Relaxed structures: Hf2Zr2S5Se3

Shear strain was applied to Hf2Zr2S5Se3 between [100] and [010]. The strain is the decrease of the right angle between them, in hundredths of a radian. Indices refer to the conventional cell of the ordered crystal (Pm). Only the atoms relaxed in the strained cells.

Hf2Zr2S5Se3 (Pm), relaxed in r2SCAN+D3(BJ) (VASP):
{"group": "Pm", "cell": {"a": 6.385, "b": 3.688, "c": 12.017, "beta": 90.59}, "sites": [["Hf", "1a", 0.9964, 0, 0.0018], ["Hf", "1b", 0.5009, 0.5, 0.4954], ["S", "1a", 0.3397, 0, 0.3784], ["S", "1b", 0.1631, 0.5, 0.1186], ["S", "1b", 0.1751, 0.5, 0.6143], ["S", "1b", 0.8303, 0.5, 0.3789], ["S", "1b", 0.8305, 0.5, 0.8848], ["Se", "1a", 0.3238, 0, 0.8672], ["Se", "1a", 0.6672, 0, 0.1348], ["Se", "1a", 0.6712, 0, 0.6293], ["Zr", "1a", 0.0054, 0, 0.4957], ["Zr", "1b", 0.4963, 0.5, 0.0008]]}

Hf2Zr2S5Se3 (Pm), +1.5% shear strain between [100] and [010], relaxed in r2SCAN+D3(BJ) (VASP):
12
Lattice="6.3847 0.0479 -0.0013 0.0276 3.6887 0 -0.1217 -0.0009 12.0174" pbc="T T T"
Hf 6.362 0.048 0.021
Zr 3.183 1.869 0.009
S 1.041 1.845 1.425
Se 4.271 3.715 1.619
S 2.123 0.022 4.547
S 5.269 1.89 4.552
Zr -0.026 0 5.957
Hf 3.152 1.864 5.952
S 1.057 1.846 7.382
Se 4.237 3.714 7.562
Se 1.962 0.021 10.421
S 5.209 1.891 10.632

Hf2Zr2S5Se3 (Pm), +1.5% shear strain between [100] and [010], relaxed in rev-vdW-DF2 (VASP):
12
Lattice="6.3616 0.0478 -0.0012 0.0275 3.6774 0 -0.121 -0.0009 11.9519" pbc="T T T"
Hf 6.338 0.048 0.021
Zr 3.17 1.864 0.009
S 1.039 1.839 1.446
Se 4.252 3.702 1.643
S 2.112 0.023 4.493
S 5.254 1.885 4.499
Zr -0.025 0.001 5.925
Hf 3.141 1.859 5.917
S 1.05 1.84 7.37
Se 4.225 3.703 7.556
Se 1.957 0.021 10.329
S 5.188 1.886 10.545

Hf2Zr2S5Se3 (Pm), +3% shear strain between [100] and [010], relaxed in r2SCAN+D3(BJ) (VASP):
12
Lattice="6.3847 0.0958 -0.0013 0.0553 3.6887 0 -0.1217 -0.0018 12.0174" pbc="T T T"
Hf 6.362 0.097 0.021
Zr 3.196 1.894 0.009
S 1.055 1.846 1.425
Se 4.299 3.741 1.62
S 2.122 0.045 4.547
S 5.282 1.936 4.552
Zr -0.026 0 5.957
Hf 3.165 1.885 5.952
S 1.071 1.847 7.382
Se 4.265 3.739 7.562
Se 1.962 0.043 10.421
S 5.222 1.938 10.632

Hf2Zr2S5Se3 (Pm), +3% shear strain between [100] and [010], relaxed in rev-vdW-DF2 (VASP):
12
Lattice="6.3616 0.0955 -0.0012 0.0551 3.6774 0 -0.121 -0.0018 11.9519" pbc="T T T"
Hf 6.338 0.095 0.021
Zr 3.184 1.888 0.009
S 1.054 1.838 1.446
Se 4.28 3.727 1.643
S 2.112 0.046 4.493
S 5.267 1.931 4.499
Zr -0.025 0.002 5.925
Hf 3.154 1.879 5.917
S 1.064 1.84 7.37
Se 4.253 3.728 7.556
Se 1.957 0.043 10.329
S 5.202 1.933 10.545

Hf2Zr2S5Se3 (Pm), +4.5% shear strain between [100] and [010], relaxed in r2SCAN+D3(BJ) (VASP):
12
Lattice="6.3847 0.1438 -0.0013 0.0829 3.6887 0 -0.1217 -0.0027 12.0174" pbc="T T T"
Hf 6.362 0.145 0.021
Zr 3.21 1.918 0.009
S 1.069 1.846 1.425
Se 4.327 3.767 1.62
S 2.122 0.067 4.546
S 5.296 1.982 4.552
Zr -0.025 0.001 5.958
Hf 3.179 1.906 5.951
S 1.086 1.849 7.382
Se 4.293 3.764 7.562
Se 1.961 0.064 10.421
S 5.235 1.985 10.632

Hf2Zr2S5Se3 (Pm), +4.5% shear strain between [100] and [010], relaxed in rev-vdW-DF2 (VASP):
12
Lattice="6.3616 0.1433 -0.0012 0.0826 3.6774 0 -0.121 -0.0027 11.9519" pbc="T T T"
Hf 6.338 0.143 0.021
Zr 3.198 1.914 0.009
S 1.068 1.838 1.446
Se 4.308 3.752 1.644
S 2.111 0.069 4.492
S 5.28 1.978 4.499
Zr -0.025 0.003 5.926
Hf 3.168 1.9 5.916
S 1.079 1.841 7.37
Se 4.28 3.753 7.556
Se 1.957 0.064 10.329
S 5.215 1.98 10.545
